Magnetic moments of AgCuNi2O4 (P63/mmc)

The starting structure is that of AgCoO2 (P63/mmc), with Co replaced by Ni, and the Ag on one of its sites replaced by Cu.

Method
VASP relaxed the atoms and the lattice in PBE+U, with PBE PAW potentials (O, Ni_pv, Cu, Ag), a 520 eV cutoff, Gaussian smearing of 0.05 eV, U = 6.2 eV on Ni d and 9×9×1 k-points along the computed cell's own vectors. r2SCAN was run once at that geometry, with no U, from the same starting spins. The spins are collinear and spin–orbit coupling is left out, so no moment has an orbital part. An atom's moment is the part within a sphere round it, so the atoms' moments needn't add up to the cell's. In a test, such moments on V to Ni lay typically 0.2 to 0.4 μB from measured ordered moments. In a test, a search of spin orders like the one below ended with antiparallel spins for three in four known antiferromagnets, and with parallel ones for seven in eight ferromagnets.

Computing times, on virtual CPUs of a shared Intel Xeon server
Method | k-points | Work | Runs | Total CPU time
PBE+U (VASP) | 9×9×1 | 1 cell of 16 atoms, relaxed | 9 | 3.8 h
r2SCAN (VASP) | 9×9×1 | 1 cell of 16 atoms, fixed geometry | 1 | 23 min
A total includes any relaxation, mostly from another method's geometry, and further runs for band edges, spin states, other properties or references, whose cells and meshes can differ.

In a metal, r2SCAN tends to overstate moments. The PBE+U formation energy is against the pure elements, each relaxed by the same method but with no U on Ni. It includes the fitted corrections of Wang et al. (2021) that the Materials Project uses: −0.687 eV for each O and −2.541 eV for each Ni. In a test on known compounds, such values lay typically 0.05 eV per atom from measured enthalpies, and over 0.18 in one case of ten. It doesn't show whether the crystal is stable against other compounds.

Structure
The crystal is hexagonal (P63/mmc). Its 16-atom cell in fractional coordinates:
a, b, c = 3.005, 3.005, 23.587 Å; α, β, γ = 90°, 90°, 120°
O 0 0 0.4237
O 0 0 0.5763
O 0 0 0.9237
O 0 0 0.0763
O 0.6667 0.3333 0.3366
O 0.3333 0.6667 0.6634
O 0.3333 0.6667 0.8366
O 0.6667 0.3333 0.1634
Ni 0.3333 0.6667 0.3795
Ni 0.6667 0.3333 0.6205
Ni 0.6667 0.3333 0.8795
Ni 0.3333 0.6667 0.1205
Cu 0 0 0.5
Cu 0 0 0
Ag 0.6667 0.3333 0.25
Ag 0.3333 0.6667 0.75

Spin moments in μB, in the same order of atoms:
PBE+U: −0.15 −0.15 −0.15 −0.15 −0.15 −0.15 −0.15 −0.15 1.55 1.55 1.55 1.55 −0.28 −0.28 −0.14 −0.14
r2SCAN: −0.04 −0.04 −0.04 −0.04 −0.02 −0.02 −0.02 −0.02 1.16 1.16 1.16 1.16 −0.18 −0.18 −0.06 −0.06

Results
Property | Method and value
Net spin moment of the 16-atom cell | PBE+U gives 4.00 μB, r2SCAN gives 4.00 μB
Formation energy | PBE+U gives −0.906 eV/atom
Volume | PBE+U gives 11.53 Å³ per atom

In PBE+U the state given has parallel spins, and no gap or one of under 0.1 eV. Its spins started with sizes of 1 μB on Ni and 1 μB on Cu. The crystal was first relaxed from a start with parallel spins, and one other pattern of signs was then tried at that geometry. The first state is the one given. The other had antiparallel spins that cancel, and lay 38 meV per atom of Ni above it. An order that wasn't tried may lie lower. The relaxation kept the symmetry of the atoms and their starting spins. Any distortions of under 0.02 Å were then averaged out.